Relaxed structures: SO6I2

Shear strain was applied to SO6I2 between [010] and [100]. The strain is the decrease of the right angle between them, in hundredths of a radian. Indices refer to the conventional cell of the ordered crystal (C2/c). Only the atoms relaxed in the strained cells.

SO6I2 (C2/c), relaxed in PBE+D3(BJ) (Quantum ESPRESSO):
{"group": "C2/c", "cell": {"a": 15.314, "b": 4.715, "c": 9.953, "beta": 123.55}, "sites": [["I", "8f", 0.1627, 0.3021, 0.2518], ["O", "8f", 0.0215, 0.3535, 0.6468], ["O", "8f", 0.0929, 0.0065, 0.3645], ["O", "8f", 0.2174, 0.4762, 0.6427], ["S", "4e", 0, 0.1765, 0.75]]}

SO6I2 (C2/c), +0.75% shear strain between [010] and [100], relaxed in PBE+D3(BJ) (Quantum ESPRESSO):
{"group": "P-1", "cell": {"a": 4.715, "b": 7.995, "c": 8.882, "alpha": 72.04, "beta": 74.72, "gamma": 73.28}, "sites": [["I", "2i", 0.1387, 0.5741, 0.7512], ["I", "2i", 0.4658, 0.9271, 0.7476], ["O", "2i", 0.087, 0.678, 0.1347], ["O", "2i", 0.0989, 0.1796, 0.6363], ["O", "2i", 0.2585, 0.2915, 0.1441], ["O", "2i", 0.307, 0.793, 0.6412], ["O", "2i", 0.3315, 0.897, 0.1459], ["O", "2i", 0.375, 0.6045, 0.3523], ["S", "2i", 0.1766, 0.7499, 0.2495]]}

SO6I2 (C2/c), +1.5% shear strain between [010] and [100], relaxed in PBE+D3(BJ) (Quantum ESPRESSO):
{"group": "P-1", "cell": {"a": 4.715, "b": 7.978, "c": 8.878, "alpha": 72.13, "beta": 74.82, "gamma": 73.68}, "sites": [["I", "2i", 0.1379, 0.5747, 0.7507], ["I", "2i", 0.4668, 0.9276, 0.747], ["O", "2i", 0.0878, 0.6772, 0.1338], ["O", "2i", 0.0985, 0.1804, 0.6372], ["O", "2i", 0.2584, 0.2909, 0.1454], ["O", "2i", 0.3075, 0.7938, 0.6398], ["O", "2i", 0.3312, 0.8979, 0.145], ["O", "2i", 0.3751, 0.6054, 0.3514], ["S", "2i", 0.1767, 0.7498, 0.2489]]}

SO6I2 (C2/c), +2.25% shear strain between [010] and [100], relaxed in PBE+D3(BJ) (Quantum ESPRESSO):
{"group": "P-1", "cell": {"a": 4.715, "b": 7.962, "c": 8.874, "alpha": 72.23, "beta": 74.92, "gamma": 74.07}, "sites": [["I", "2i", 0.1373, 0.5752, 0.7501], ["I", "2i", 0.4678, 0.928, 0.7465], ["O", "2i", 0.0885, 0.6765, 0.1329], ["O", "2i", 0.0981, 0.1811, 0.6381], ["O", "2i", 0.2582, 0.2903, 0.1468], ["O", "2i", 0.3079, 0.7945, 0.6384], ["O", "2i", 0.3307, 0.8988, 0.1441], ["O", "2i", 0.3751, 0.6063, 0.3505], ["S", "2i", 0.1768, 0.7498, 0.2483]]}
